CoIrGeSi3 (R3m)

CoIrGeSi3 was built from CoNiGeSi3 (R3m; itself made from CoNiSi4 by substitution) by replacing Ni by Ir.

We optimised the atoms and lattice with plane-wave r2SCAN in our DFT code, keeping the symmetry. We then ran RPA@r2SCAN (VASP) on the result. For comparison we relaxed it with the hybrid HSE12+SOC (our DFT code) and PBEsol (our DFT code).

Computing times, on virtual CPUs of a shared AMD EPYC server
Method | k-points | One run
r2SCAN (our DFT code) | 11×11×11 | 83 s on 1 CPU
PBEsol (our DFT code) | 11×11×11 | 57 s on 1 CPU
r2SCAN (our DFT code, second run) | 11×11×11 | 51 s on 1 CPU
r2SCAN-L (VASP) | 11×11×11 | not given
HSE12+SOC (our DFT code) | 9×9×9 | 3.7 min on 16 CPUs
RPA@r2SCAN (VASP) | n/a | not given
One run is the wall time to compute the 6-atom cell from scratch, at fixed geometry with those k-points, plus any analysis of its bands, orbitals and charges, which differs between methods. The RPA's time for a cell covers about twenty starts of its program, on the primitive cell and several k-meshes, which count as one run.

The properties listed below are for a state with no moment on Co. The RPA's numerical error is about 5 meV per atom in a crystal with a clear gap and 15 in one without, or at times three times that, so it doesn't resolve smaller differences. Its formation energies count from magnetic elements whose own energies can be 0.1 to 0.2 eV per atom off. HSE12+SOC tends to make a metal's bands too wide and its moments too large, so a GGA is often nearer to measurement. HSE12 is a refit of the screened hybrid HSE06, with more exact exchange. The density of states is a broadened average over interpolated bands, and can be 20% or more from the value at the Fermi level itself.

The crystal is trigonal (R3m). Its primitive cell in POSCAR format:
CoIrGeSi3
1.0
-3.796 0 0
1.898 -3.2874 0
1.898 1.0958 6.9157
Si Co Ir Ge
3 1 1 1
Direct
0.735 0.3675 0.1025
0.7787 0.8893 0.668
0.2518 0.6259 0.8778
0.9974 0.9987 0.9961
0.0162 0.5081 0.5242
0.2209 0.1105 0.3314

At 0 K, PBEsol finds no imaginary vibration at the zone centre.

Property | r2SCAN | HSE12+SOC | PBEsol | RPA@r2SCAN
Formation energy (eV/atom) | −0.347 | n/a | −0.449 | −0.258
Volume per atom (Å³) | 14.38 | 14.14 | 14.34 | n/a
Bulk modulus (GPa) | 166 | n/a | 169 | n/a
Density of states at E_F (states/eV per atom) | 0.31 | 0.22 | 0.35 | n/a
Shear modulus (GPa) | 58 | n/a | 46 | n/a
Debye temperature from elasticity (K) | 375 | n/a | 335 | n/a

It has no band gap in r2SCAN. It has none in HSE12+SOC either.